Relaxed structures: CdZnTe2

Superlattices of CdZnTe2 and MgZnTe2 were built with (0001) interfaces. Each has n planes of Cd and then n of Mg, and n was varied. Each stands free: its atoms and lattice relaxed, so the two kinds of layer share one in-plane lattice. The two pure crystals are given unstrained, in the same structure.

MgCdZn2Te4 (P3m1), 2 + 2 superlattice, relaxed in PBEsol (GPAW):
{"group": "P3m1", "cell": {"a": 4.403, "c": 29.193}, "sites": [["Cd", "1b", "1/3", "2/3", 0.6263], ["Cd", "1b", "1/3", "2/3", 0.8767], ["Mg", "1b", "1/3", "2/3", 0.1259], ["Mg", "1b", "1/3", "2/3", 0.3754], ["Te", "1b", "1/3", "2/3", 0.2216], ["Te", "1b", "1/3", "2/3", 0.4712], ["Te", "1b", "1/3", "2/3", 0.7219], ["Te", "1b", "1/3", "2/3", 0.9723], ["Te", "1c", "2/3", "1/3", 0.0904], ["Te", "1c", "2/3", "1/3", 0.34], ["Te", "1c", "2/3", "1/3", 0.5893], ["Te", "1c", "2/3", "1/3", 0.8397], ["Zn", "1c", "2/3", "1/3", 0.0003], ["Zn", "1c", "2/3", "1/3", 0.25], ["Zn", "1c", "2/3", "1/3", 0.4993], ["Zn", "1c", "2/3", "1/3", 0.7496]]}
